Relaxed structures: W3S5Se

Sheets with different numbers of layers were taken from layered W3S5Se, stacked as in the bulk. Each sheet stands free in vacuum, and its atoms and in-plane lattice relaxed.

W3S5Se (Cm), relaxed in r2SCAN+D3(BJ) (VASP):
{"group": "Cm", "cell": {"a": 12.665, "b": 3.192, "c": 9.685, "beta": 122.12}, "sites": [["S", "2a", 0.1085, 0, 0.472], ["S", "2a", 0.165, 0.5, 0.0874], ["S", "2a", 0.279, 0.5, 0.8054], ["S", "2a", 0.3284, 0, 0.4152], ["S", "2a", 0.4421, 0, 0.1385], ["Se", "2a", 0.009, 0, 0.7486], ["W", "2a", 0.1633, 0.5, 0.3339], ["W", "2a", 0.3305, 0, 0.6646], ["W", "2a", 0.4995, 0.5, 0.0032]]}

A sheet of W3S5Se (Cm), 1 layer, relaxed in r2SCAN+D3(BJ) (VASP):
9
Lattice="8.4422 0 0 -0.604 3.1358 0 0 0 16.3151" pbc="T T F"
S 3.627 0.699 6.509
S 6.048 2.791 6.516
S 0.616 1.745 6.559
W 1.841 0.355 8.092
W 7.231 1.393 8.086
W 4.234 2.442 8.061
S 3.657 0.704 9.624
S 6.019 2.785 9.63
Se 0.614 1.744 9.81

A sheet of W3S5Se (Cm), 2 layers, relaxed in r2SCAN+D3(BJ) (VASP):
18
Lattice="8.4403 0.0001 0 -0.6039 3.135 0 0 0 22.4325" pbc="T T F"
S 3.624 0.698 6.412
S 6.04 2.789 6.419
S 0.61 1.743 6.458
W 1.836 0.354 7.991
W 7.223 1.391 7.987
W 4.229 2.44 7.967
S 3.65 0.703 9.528
S 6.014 2.784 9.533
Se 0.609 1.743 9.703
S 5.463 1.052 12.731
S 2.443 2.096 12.726
S 0.029 0.006 12.779
W 3.651 0.703 14.277
W 0.654 1.752 14.307
W 6.04 2.789 14.303
S 5.433 1.047 15.846
S 2.469 2.101 15.84
Se 0.031 0.006 16.024
